Relaxed structures: InGaAl2O6

In InGaAl2O6, one Ga atom in 4 was replaced by Mg, Zn or Ge. All runs used one cell of 40 atoms, in which the atoms and the lattice relaxed.

InGaAl2O6 (R3m), relaxed in PBEsol:
{"group": "R3m", "cell": {"a": 3.166, "c": 35.774}, "sites": [["Al", "3a", 0, 0, 0.0975], ["Al", "3a", 0, 0, 0.8434], ["Ga", "3a", 0, 0, 0.35], ["In", "3a", 0, 0, 0.5952], ["O", "3a", 0, 0, 0.0177], ["O", "3a", 0, 0, 0.2943], ["O", "3a", 0, 0, 0.4065], ["O", "3a", 0, 0, 0.5108], ["O", "3a", 0, 0, 0.7903], ["O", "3a", 0, 0, 0.8972]]}

InGaAl2O6 (R3m), relaxed in r2SCAN+rVV10:
{"group": "R3m", "cell": {"a": 3.15, "c": 35.716}, "sites": [["Al", "3a", 0, 0, 0.1565], ["Al", "3a", 0, 0, 0.9024], ["Ga", "3a", 0, 0, 0.65], ["In", "3a", 0, 0, 0.4047], ["O", "3a", 0, 0, 0.1029], ["O", "3a", 0, 0, 0.2096], ["O", "3a", 0, 0, 0.4891], ["O", "3a", 0, 0, 0.5935], ["O", "3a", 0, 0, 0.7056], ["O", "3a", 0, 0, 0.9826]]}

InGaAl2O6 (R3m), relaxed in HSE06:
{"group": "R3m", "cell": {"a": 3.154, "c": 35.751}, "sites": [["Al", "3a", 0, 0, 0.0977], ["Al", "3a", 0, 0, 0.8436], ["Ga", "3a", 0, 0, 0.35], ["In", "3a", 0, 0, 0.5952], ["O", "3a", 0, 0, 0.0175], ["O", "3a", 0, 0, 0.2941], ["O", "3a", 0, 0, 0.4066], ["O", "3a", 0, 0, 0.5109], ["O", "3a", 0, 0, 0.7904], ["O", "3a", 0, 0, 0.8972]]}

Mg substituting for Ga in InGaAl2O6 (R3m), 1 in 4, spin-polarized, relaxed in r2SCAN:
{"group": "R3m", "cell": {"a": 6.305, "c": 36.214}, "sites": [["Al", "3a", 0, 0, 0.4024], ["Al", "3a", 0, 0, 0.6565], ["Al", "9b", 0.0014, 0.5007, 0.6563], ["Al", "9b", 0.0086, 0.5043, 0.4021], ["Ga", "9b", 0.168, 0.3361, 0.4832], ["In", "3a", 0, 0, 0.9041], ["In", "9b", 0.1673, 0.3346, 0.2393], ["Mg", "3a", 0, 0, 0.1573], ["O", "3a", 0, 0, 0.0891], ["O", "3a", 0, 0, 0.2102], ["O", "3a", 0, 0, 0.4813], ["O", "3a", 0, 0, 0.6038], ["O", "3a", 0, 0, 0.7089], ["O", "3a", 0, 0, 0.9898], ["O", "9b", 0, 0.5, 0.709], ["O", "9b", 0.0002, 0.5001, 0.9893], ["O", "9b", 0.0021, 0.5011, 0.4806], ["O", "9b", 0.0022, 0.5011, 0.206], ["O", "9b", 0.0045, 0.5022, 0.6037], ["O", "9b", 0.1669, 0.3339, 0.4253]]}

Mg substituting for Ga in InGaAl2O6 (R3m), 1 in 4, spin-polarized, relaxed in PBEsol:
{"group": "R3m", "cell": {"a": 6.333, "c": 35.996}, "sites": [["Al", "3a", 0, 0, 0.0979], ["Al", "3a", 0, 0, 0.8432], ["Al", "9b", 0.0003, 0.5001, 0.0972], ["Al", "9b", 0.1668, 0.3337, 0.1768], ["Ga", "9b", 0.0024, 0.5012, 0.3501], ["In", "3a", 0, 0, 0.5958], ["In", "9b", 0.1668, 0.3337, 0.9282], ["Mg", "3a", 0, 0, 0.3482], ["O", "3a", 0, 0, 0.0177], ["O", "3a", 0, 0, 0.2917], ["O", "3a", 0, 0, 0.4092], ["O", "3a", 0, 0, 0.5102], ["O", "3a", 0, 0, 0.7906], ["O", "3a", 0, 0, 0.8965], ["O", "9b", 0.0002, 0.5001, 0.5109], ["O", "9b", 0.0028, 0.5014, 0.791], ["O", "9b", 0.1674, 0.3348, 0.627], ["O", "9b", 0.1676, 0.3351, 0.741], ["O", "9b", 0.1683, 0.3365, 0.2297], ["O", "9b", 0.17, 0.34, 0.3517]]}

Mg substituting for Ga in InGaAl2O6 (R3m), 1 in 4, spin-polarized, relaxed in r2SCAN+rVV10:
{"group": "R3m", "cell": {"a": 6.296, "c": 36.084}, "sites": [["Al", "3a", 0, 0, 0.0975], ["Al", "3a", 0, 0, 0.8434], ["Al", "9b", 0.1674, 0.3347, 0.177], ["Al", "9b", 0.1707, 0.3414, 0.4311], ["Ga", "9b", 0.0026, 0.5013, 0.3502], ["In", "3a", 0, 0, 0.596], ["In", "9b", 0.0012, 0.5006, 0.5942], ["Mg", "3a", 0, 0, 0.3431], ["O", "3a", 0, 0, 0.0186], ["O", "3a", 0, 0, 0.29], ["O", "3a", 0, 0, 0.4106], ["O", "3a", 0, 0, 0.5102], ["O", "3a", 0, 0, 0.791], ["O", "3a", 0, 0, 0.8962], ["O", "9b", 0.0002, 0.5001, 0.4079], ["O", "9b", 0.1668, 0.3336, 0.844], ["O", "9b", 0.1668, 0.3336, 0.1243], ["O", "9b", 0.1677, 0.3354, 0.6274], ["O", "9b", 0.1677, 0.3355, 0.3528], ["O", "9b", 0.1689, 0.3378, 0.2297]]}

Mg substituting for Ga in InGaAl2O6 (R3m), 1 in 4, spin-polarized, relaxed in HSE06:
{"group": "R3m", "cell": {"a": 6.293, "c": 36.338}, "sites": [["Al", "3a", 0, 0, 0.344], ["Al", "3a", 0, 0, 0.5975], ["Al", "9b", 0.1676, 0.3351, 0.677], ["Al", "9b", 0.1739, 0.3477, 0.9321], ["Ga", "9b", 0.0035, 0.5018, 0.8499], ["In", "3a", 0, 0, 0.0958], ["In", "9b", 0.0018, 0.5009, 0.0935], ["Mg", "3a", 0, 0, 0.8404], ["O", "3a", 0, 0, 0.0103], ["O", "3a", 0, 0, 0.2916], ["O", "3a", 0, 0, 0.3962], ["O", "3a", 0, 0, 0.5192], ["O", "3a", 0, 0, 0.7886], ["O", "3a", 0, 0, 0.9116], ["O", "9b", 0.0001, 0.5001, 0.5197], ["O", "9b", 0.0022, 0.5011, 0.9085], ["O", "9b", 0.1668, 0.3336, 0.344], ["O", "9b", 0.168, 0.3359, 0.127], ["O", "9b", 0.1684, 0.3369, 0.6242], ["O", "9b", 0.1692, 0.3383, 0.7296]]}

Zn substituting for Ga in InGaAl2O6 (R3m), 1 in 4, spin-polarized, relaxed in r2SCAN:
{"group": "R3m", "cell": {"a": 6.319, "c": 35.911}, "sites": [["Al", "3a", 0, 0, 0.0969], ["Al", "3a", 0, 0, 0.8434], ["Al", "9b", 0.1671, 0.3342, 0.1768], ["Al", "9b", 0.1698, 0.3397, 0.4309], ["Ga", "9b", 0.0009, 0.5004, 0.3497], ["In", "3a", 0, 0, 0.5954], ["In", "9b", 0.0005, 0.5003, 0.5948], ["O", "3a", 0, 0, 0.0181], ["O", "3a", 0, 0, 0.2925], ["O", "3a", 0, 0, 0.4083], ["O", "3a", 0, 0, 0.511], ["O", "3a", 0, 0, 0.7906], ["O", "3a", 0, 0, 0.8965], ["O", "9b", 0.1668, 0.3337, 0.8439], ["O", "9b", 0.1672, 0.3344, 0.23], ["O", "9b", 0.1673, 0.3346, 0.6271], ["O", "9b", 0.1675, 0.3349, 0.7409], ["O", "9b", 0.1686, 0.3373, 0.1239], ["O", "9b", 0.17, 0.34, 0.3523], ["Zn", "3a", 0, 0, 0.3483]]}

Zn substituting for Ga in InGaAl2O6 (R3m), 1 in 4, spin-polarized, relaxed in PBEsol:
{"group": "R3m", "cell": {"a": 6.337, "c": 35.875}, "sites": [["Al", "3a", 0, 0, 0.0971], ["Al", "3a", 0, 0, 0.8431], ["Al", "9b", 0.1669, 0.3337, 0.1767], ["Al", "9b", 0.1685, 0.3371, 0.4304], ["Ga", "9b", 0.001, 0.5005, 0.3497], ["In", "3a", 0, 0, 0.5955], ["In", "9b", 0.0005, 0.5003, 0.5948], ["O", "3a", 0, 0, 0.018], ["O", "3a", 0, 0, 0.2925], ["O", "3a", 0, 0, 0.4086], ["O", "3a", 0, 0, 0.5108], ["O", "3a", 0, 0, 0.7904], ["O", "3a", 0, 0, 0.8966], ["O", "9b", 0.1667, 0.3335, 0.844], ["O", "9b", 0.1672, 0.3344, 0.6271], ["O", "9b", 0.1673, 0.3347, 0.23], ["O", "9b", 0.1676, 0.3352, 0.124], ["O", "9b", 0.1679, 0.3358, 0.7409], ["O", "9b", 0.1699, 0.3398, 0.3526], ["Zn", "3a", 0, 0, 0.3486]]}

Zn substituting for Ga in InGaAl2O6 (R3m), 1 in 4, spin-polarized, relaxed in r2SCAN+rVV10:
{"group": "R3m", "cell": {"a": 6.309, "c": 35.807}, "sites": [["Al", "3a", 0, 0, 0.4031], ["Al", "3a", 0, 0, 0.6565], ["Al", "9b", 0.0008, 0.5004, 0.6565], ["Al", "9b", 0.0063, 0.5031, 0.4025], ["Ga", "9b", 0.1671, 0.3342, 0.4837], ["In", "3a", 0, 0, 0.9046], ["In", "9b", 0.1669, 0.3338, 0.2385], ["O", "3a", 0, 0, 0.0918], ["O", "3a", 0, 0, 0.2074], ["O", "3a", 0, 0, 0.4819], ["O", "3a", 0, 0, 0.6034], ["O", "3a", 0, 0, 0.7094], ["O", "3a", 0, 0, 0.989], ["O", "9b", 0.0004, 0.5002, 0.9895], ["O", "9b", 0.001, 0.5005, 0.6033], ["O", "9b", 0.0012, 0.5006, 0.2061], ["O", "9b", 0.0017, 0.5008, 0.0925], ["O", "9b", 0.0041, 0.5021, 0.7095], ["O", "9b", 0.0065, 0.5033, 0.481], ["Zn", "3a", 0, 0, 0.1516]]}

Zn substituting for Ga in InGaAl2O6 (R3m), 1 in 4, spin-polarized, relaxed in HSE06:
{"group": "R3m", "cell": {"a": 6.299, "c": 36.318}, "sites": [["Al", "3a", 0, 0, 0.3439], ["Al", "3a", 0, 0, 0.5975], ["Al", "9b", 0.1676, 0.3352, 0.6769], ["Al", "9b", 0.1739, 0.3479, 0.9319], ["Ga", "9b", 0.0023, 0.5011, 0.8496], ["In", "3a", 0, 0, 0.0956], ["In", "9b", 0.0021, 0.5011, 0.0935], ["O", "3a", 0, 0, 0.0105], ["O", "3a", 0, 0, 0.2915], ["O", "3a", 0, 0, 0.3962], ["O", "3a", 0, 0, 0.5191], ["O", "3a", 0, 0, 0.7884], ["O", "3a", 0, 0, 0.9116], ["O", "9b", 0.0015, 0.5007, 0.9086], ["O", "9b", 0.1667, 0.3335, 0.344], ["O", "9b", 0.1679, 0.3357, 0.8535], ["O", "9b", 0.1679, 0.3357, 0.127], ["O", "9b", 0.1686, 0.3372, 0.6243], ["O", "9b", 0.1691, 0.3381, 0.7297], ["Zn", "3a", 0, 0, 0.8408]]}

Ge substituting for Ga in InGaAl2O6 (R3m), 1 in 4, relaxed in r2SCAN:
{"group": "R3m", "cell": {"a": 6.337, "c": 35.785}, "sites": [["Al", "3a", 0, 0, 0.0971], ["Al", "3a", 0, 0, 0.8437], ["Al", "9b", 0.1667, 0.3334, 0.1768], ["Al", "9b", 0.1684, 0.3369, 0.4313], ["Ga", "9b", 0.1671, 0.3342, 0.683], ["Ge", "3a", 0, 0, 0.3502], ["In", "3a", 0, 0, 0.595], ["In", "9b", 0.0006, 0.5003, 0.5951], ["O", "3a", 0, 0, 0.0187], ["O", "3a", 0, 0, 0.296], ["O", "3a", 0, 0, 0.4052], ["O", "3a", 0, 0, 0.5109], ["O", "3a", 0, 0, 0.7906], ["O", "3a", 0, 0, 0.8968], ["O", "9b", 0.0004, 0.5002, 0.2945], ["O", "9b", 0.0013, 0.5006, 0.8971], ["O", "9b", 0.003, 0.5015, 0.4067], ["O", "9b", 0.0078, 0.5039, 0.0177], ["O", "9b", 0.1669, 0.3338, 0.8438], ["O", "9b", 0.1683, 0.3366, 0.1233]]}

Ge substituting for Ga in InGaAl2O6 (R3m), 1 in 4, relaxed in PBEsol:
{"group": "R3m", "cell": {"a": 6.358, "c": 35.751}, "sites": [["Al", "3a", 0, 0, 0.4031], ["Al", "3a", 0, 0, 0.6564], ["Al", "9b", 0, 0.5, 0.6566], ["Al", "9b", 0.0036, 0.5018, 0.4021], ["Ga", "9b", 0.0012, 0.5006, 0.1503], ["Ge", "3a", 0, 0, 0.1498], ["In", "3a", 0, 0, 0.9049], ["In", "9b", 0.167, 0.334, 0.2383], ["O", "3a", 0, 0, 0.0948], ["O", "3a", 0, 0, 0.2041], ["O", "3a", 0, 0, 0.4809], ["O", "3a", 0, 0, 0.6031], ["O", "3a", 0, 0, 0.7095], ["O", "3a", 0, 0, 0.9891], ["O", "9b", 0.0005, 0.5003, 0.9896], ["O", "9b", 0.0032, 0.5016, 0.7102], ["O", "9b", 0.1667, 0.3335, 0.5388], ["O", "9b", 0.1672, 0.3345, 0.9362], ["O", "9b", 0.1683, 0.3366, 0.4266], ["O", "9b", 0.1702, 0.3403, 0.8155]]}

Ge substituting for Ga in InGaAl2O6 (R3m), 1 in 4, relaxed in r2SCAN+rVV10:
{"group": "R3m", "cell": {"a": 6.326, "c": 35.697}, "sites": [["Al", "3a", 0, 0, 0.4029], ["Al", "3a", 0, 0, 0.6563], ["Al", "9b", 0, 0.5, 0.6565], ["Al", "9b", 0.0035, 0.5018, 0.402], ["Ga", "9b", 0.0009, 0.5004, 0.1503], ["Ge", "3a", 0, 0, 0.1498], ["In", "3a", 0, 0, 0.905], ["In", "9b", 0.167, 0.334, 0.2382], ["O", "3a", 0, 0, 0.0949], ["O", "3a", 0, 0, 0.204], ["O", "3a", 0, 0, 0.4813], ["O", "3a", 0, 0, 0.6032], ["O", "3a", 0, 0, 0.7094], ["O", "3a", 0, 0, 0.9891], ["O", "9b", 0.0005, 0.5003, 0.9896], ["O", "9b", 0.0032, 0.5016, 0.7101], ["O", "9b", 0.1669, 0.3338, 0.5388], ["O", "9b", 0.1673, 0.3347, 0.9363], ["O", "9b", 0.1682, 0.3364, 0.4267], ["O", "9b", 0.1706, 0.3412, 0.8157]]}
